Relaxed structures: MnPS3

Biaxial strain was applied to MnPS3 in the (001) plane. Positive strain is tensile. Indices refer to the conventional cell of the ordered crystal (C2/m). The atoms and the rest of the lattice relaxed, so that the only stress is the imposed one.

MnPS3 (C2/m), spin-polarized, relaxed in optB88-vdW (SIESTA):
{"group": "C2/m", "cell": {"a": 6.048, "b": 10.483, "c": 6.759, "beta": 107.14}, "sites": [["Mn", "4h", 0, 0.3326, 0.5], ["P", "4i", 0.0573, 0, 0.6728], ["S", "4i", 0.2499, 0, 0.2484], ["S", "8j", 0.2497, 0.1662, 0.7536]]}

MnPS3 (C2/m), +0.8% biaxial strain in the (001) plane, spin-polarized, relaxed in optB88-vdW (SIESTA):
{"group": "C2/m", "cell": {"a": 6.096, "b": 10.566, "c": 6.74, "beta": 107.34}, "sites": [["Mn", "4h", 0, 0.3324, 0.5], ["P", "4i", 0.0574, 0, 0.6732], ["S", "4i", 0.2486, 0, 0.2491], ["S", "8j", 0.2487, 0.1654, 0.7532]]}

MnPS3 (C2/m), +1.6% biaxial strain in the (001) plane, spin-polarized, relaxed in optB88-vdW (SIESTA):
{"group": "C2/m", "cell": {"a": 6.144, "b": 10.65, "c": 6.721, "beta": 107.5}, "sites": [["Mn", "4h", 0, 0.1678, 0.5], ["P", "4i", 0.0573, 0.5, 0.6736], ["S", "4i", 0.2476, 0.5, 0.2497], ["S", "8j", 0.2476, 0.3355, 0.7529]]}

MnPS3 (C2/m), +2.4% biaxial strain in the (001) plane, spin-polarized, relaxed in rev-vdW-DF2 (VASP):
{"group": "C2/m", "cell": {"a": 6.137, "b": 10.645, "c": 6.648, "beta": 107.64}, "sites": [["Mn", "4h", 0, 0.1681, 0.5], ["P", "4i", 0.0572, 0.5, 0.6737], ["S", "4i", 0.2447, 0.5, 0.2521], ["S", "8j", 0.2448, 0.3375, 0.7508]]}

MnPS3 (C2/m), +2.4% biaxial strain in the (001) plane, spin-polarized, relaxed in optB88-vdW (SIESTA):
{"group": "C2/m", "cell": {"a": 6.193, "b": 10.734, "c": 6.702, "beta": 107.69}, "sites": [["Mn", "4h", 0, 0.1678, 0.5], ["P", "4i", 0.0575, 0.5, 0.674], ["S", "4i", 0.2462, 0.5, 0.2502], ["S", "8j", 0.2467, 0.3362, 0.7525]]}

MnPS3 (C2/m), +2.4% biaxial strain in the (001) plane, other dimensions held, spin-polarized, relaxed in rev-vdW-DF2 (VASP):
{"group": "C2/m", "cell": {"a": 6.138, "b": 10.645, "c": 6.709, "beta": 107.53}, "sites": [["Mn", "4h", 0, 0.3322, 0.5], ["P", "4i", 0.0569, 0, 0.6721], ["S", "4i", 0.2447, 0, 0.2536], ["S", "8j", 0.2444, 0.1625, 0.7487]]}

MnPS3 (C2/m), +2.4% biaxial strain in the (001) plane, other dimensions held, spin-polarized, relaxed in optB88-vdW (SIESTA):
{"group": "C2/m", "cell": {"a": 6.193, "b": 10.734, "c": 6.774, "beta": 107.57}, "sites": [["Mn", "4h", 0, 0.1676, 0.5], ["P", "4i", 0.0571, 0.5, 0.6722], ["S", "4i", 0.2463, 0.5, 0.2521], ["S", "8j", 0.2462, 0.3363, 0.7503]]}
